Relaxed structures: Sc6GaN7

Biaxial strain was applied to Sc6GaN7 in the (001) plane. Positive strain is tensile. Indices refer to the conventional cell of the ordered crystal (Immm). On the cubic axes of the simpler crystal in which Sc and Ga aren't told apart, (001) is of the type {110}. The atoms and the rest of the lattice relaxed, so that the only stress is the imposed one.

Sc6GaN7 (Immm), -1% biaxial strain in the (001) plane, relaxed in PBEsol (VASP):
{"group": "Immm", "cell": {"a": 3.111, "b": 4.422, "c": 21.997}, "sites": [["Ga", "2a", 0, 0, 0], ["N", "2d", 0, 0.5, 0], ["N", "4j", 0, 0.5, 0.1419], ["N", "4j", 0, 0.5, 0.2865], ["N", "4j", 0, 0.5, 0.4314], ["Sc", "4i", 0, 0, 0.1411], ["Sc", "4i", 0, 0, 0.2861], ["Sc", "4i", 0, 0, 0.4305]]}

Sc6GaN7 (Immm), -0.5% biaxial strain in the (001) plane, relaxed in PBEsol (VASP):
{"group": "Immm", "cell": {"a": 3.127, "b": 4.444, "c": 21.941}, "sites": [["Ga", "2a", 0, 0, 0], ["N", "2d", 0, 0.5, 0], ["N", "4j", 0, 0.5, 0.1419], ["N", "4j", 0, 0.5, 0.2866], ["N", "4j", 0, 0.5, 0.4314], ["Sc", "4i", 0, 0, 0.1411], ["Sc", "4i", 0, 0, 0.2861], ["Sc", "4i", 0, 0, 0.4305]]}

Sc6GaN7 (Immm), +0.5% biaxial strain in the (001) plane, relaxed in PBEsol (VASP):
{"group": "Immm", "cell": {"a": 3.158, "b": 4.489, "c": 21.835}, "sites": [["Ga", "2a", 0, 0, 0], ["N", "2d", 0, 0.5, 0], ["N", "4j", 0, 0.5, 0.1419], ["N", "4j", 0, 0.5, 0.2866], ["N", "4j", 0, 0.5, 0.4314], ["Sc", "4i", 0, 0, 0.141], ["Sc", "4i", 0, 0, 0.2861], ["Sc", "4i", 0, 0, 0.4304]]}

Sc6GaN7 (Immm), +1% biaxial strain in the (001) plane, relaxed in PBEsol (VASP):
{"group": "Immm", "cell": {"a": 3.174, "b": 4.511, "c": 21.785}, "sites": [["Ga", "2a", 0, 0, 0], ["N", "2d", 0, 0.5, 0], ["N", "4j", 0, 0.5, 0.1419], ["N", "4j", 0, 0.5, 0.2866], ["N", "4j", 0, 0.5, 0.4314], ["Sc", "4i", 0, 0, 0.141], ["Sc", "4i", 0, 0, 0.286], ["Sc", "4i", 0, 0, 0.4304]]}

Sc6GaN7 (Immm), +1% biaxial strain in the (001) plane, other dimensions held, relaxed in PBEsol (VASP):
{"group": "Immm", "cell": {"a": 3.174, "b": 4.511, "c": 21.887}, "sites": [["Ga", "2a", 0, 0, 0], ["N", "2d", 0, 0.5, 0], ["N", "4j", 0, 0.5, 0.1419], ["N", "4j", 0, 0.5, 0.2866], ["N", "4j", 0, 0.5, 0.4314], ["Sc", "4i", 0, 0, 0.1411], ["Sc", "4i", 0, 0, 0.2861], ["Sc", "4i", 0, 0, 0.4304]]}
